Orthorhombic AgHg2BSe4 from first principles

This crystal was modelled from AgHg2BS4 (Pmn21) by replacing S by Se.

Structure relaxed by HSE06 in our DFT code. Also run on that structure: the hybrid B3PW91 (VASP). Relaxed separately: r2SCAN (our DFT code) and the machine-learned potential PET-MAD-S 1.6.

Computing times, on virtual CPUs of a shared AMD EPYC server
Method | k-points | One run
HSE06 (our DFT code) | 3×3×3 | 69 s on 4 CPUs
r2SCAN (our DFT code) | 4×4×4 | 1.8 min on 2 CPUs
mBJ (VASP) | 4×4×4 | not given
B3PW91 (VASP) | 2×2×2 | not given
PET-MAD-S 1.6 | n/a | under 1 s on 1 CPU
One run is the wall time to compute the 16-atom cell from scratch, at fixed geometry with those k-points, plus any analysis of its bands, orbitals and charges, which differs between methods. Semilocal runs correct the energies, forces and stresses of HSE06 (our DFT code) for a coarse k-mesh, and a single run's time leaves them out.

Spin-orbit coupling is left out of the properties listed below, though the crystal holds Hg. B3PW91 is Becke's global hybrid of three parameters, with PW91 correlation. The HSE06 k-mesh is coarse, which can put its gap about 0.05 eV off.

Orthorhombic, Pmn21 (No. 31), with a = 8.212 Å, b = 6.969 Å, c = 6.741 Å
B 2a (0, 0.186, 0.505)
Se 2a (0, 0.910, 0.393), 2a (0, 0.190, 0.812), 4b (0.212, 0.319, 0.411)
Ag 2a (0, 0.856, 0.999)
Hg 4b (0.257, 0.309, 0.022)

Ag has 4 Se at 2.65 to 2.72 Å; Hg has 4 Se at 2.65 to 2.71 Å; B has 4 Se at 2.07 Å.

At 0 K, HSE06 finds no imaginary vibration at the zone centre, though PET-MAD-S 1.6 finds a vibration that is very soft or unstable.

Property | Method and value
Band gap (eV) | HSE06 gives 0.95, r2SCAN gives 0.46, B3PW91 gives 1.29
Formation energy (eV/atom) | HSE06 gives −0.236, r2SCAN gives −0.195, PET-MAD-S 1.6 gives −0.199
Volume per atom (Å³) | HSE06 gives 24.11, r2SCAN gives 24.08, PET-MAD-S 1.6 gives 24.13
Harmonic-mean electron mass (m_e) | r2SCAN gives 0.062
Harmonic-mean hole mass (m_e) | r2SCAN gives 0.19

In HSE06 the gap is direct. LDA in the program VASP disagrees on the band gap, giving 0.00 eV. BEEF-vdW typically makes a semiconductor's gap 0.9 eV too narrow. BEEF-vdW in the program VASP disagrees on the band gap, giving 0.09 eV.